Relaxed structures: ZrAuGa

The outermost plane of Ga on both faces of a (110) film of ZrAuGa was replaced by Al, In or Tl. The film has 18 atoms in its cell. They relaxed, at the in-plane lattice that an earlier step gave it.

A (110) film of ZrAuGa, about 13 Å thick, relaxed in PBEsol:
18
Lattice="6.2239 0 0 0 4.401 0 0 0 24.009" pbc="T T F"
Au 4.608 0 6.541
Zr 3.104 2.2 6.494
Ga 5.97 2.2 6.731
Zr 0.058 0 8.704
Ga 3.145 0 8.719
Au 1.61 2.2 8.699
Au 4.727 0 10.912
Ga 0.053 2.2 10.912
Zr 3.176 2.2 10.897
Zr 0.064 0 13.112
Ga 3.165 0 13.097
Au 1.615 2.2 13.097
Au 4.722 0 15.31
Ga 0.033 2.2 15.29
Zr 3.17 2.2 15.305
Ga 2.858 0 17.278
Zr 6.216 0 17.515
Au 1.496 2.2 17.468

A (110) film of ZrAuGa, about 13 Å thick, with Al for the outermost Ga, relaxed in PBEsol:
18
Lattice="6.2239 0 0 0 4.401 0 0 0 24.0327" pbc="T T F"
Zr 3.115 2.2 6.5
Au 4.656 0 6.561
Al 6.016 2.2 6.67
Zr 0.051 0 8.744
Ga 3.142 0 8.713
Au 1.593 2.2 8.682
Au 4.698 0 10.931
Ga 0.032 2.2 10.92
Zr 3.15 2.2 10.902
Zr 0.038 0 13.131
Ga 3.144 0 13.113
Au 1.586 2.2 13.102
Ga 0.03 2.2 15.32
Zr 3.163 2.2 15.289
Au 4.705 0 15.35
Al 2.904 0 17.363
Zr 0.003 0 17.533
Au 1.544 2.2 17.471

A (110) film of ZrAuGa, about 13 Å thick, with In for the outermost Ga, relaxed in PBEsol:
18
Lattice="6.2239 0 0 0 4.401 0 0 0 24.0327" pbc="T T F"
In 6.171 2.2 6.351
Au 4.54 0 6.541
Zr 3.037 2.2 6.491
Zr 0.03 0 8.689
Ga 3.123 0 8.734
Au 1.61 2.2 8.74
Au 4.721 0 10.911
Ga 0.047 2.2 10.914
Zr 3.173 2.2 10.924
Zr 0.061 0 13.109
Ga 3.159 0 13.119
Au 1.609 2.2 13.121
Au 4.722 0 15.293
Ga 0.011 2.2 15.299
Zr 3.142 2.2 15.344
Zr 6.149 0 17.542
Au 1.428 2.2 17.492
In 3.059 0 17.682

A (110) film of ZrAuGa, about 13 Å thick, with Tl for the outermost Ga, relaxed in PBEsol:
18
Lattice="6.2239 0 0 0 4.401 0 0 0 24.0327" pbc="T T F"
Tl 0.206 2.2 5.838
Au 4.592 0 6.497
Zr 3.048 2.2 6.554
Ga 3.074 0 8.716
Zr 6.197 0 8.69
Au 1.546 2.2 8.736
Au 4.668 0 10.908
Zr 3.12 2.2 10.927
Ga 6.222 2.2 10.907
Zr 0.008 0 13.105
Ga 3.11 0 13.126
Au 1.556 2.2 13.124
Au 4.658 0 15.296
Zr 3.086 2.2 15.342
Ga 6.186 2.2 15.316
Zr 6.16 0 17.478
Au 1.48 2.2 17.536
Tl 3.318 0 18.195
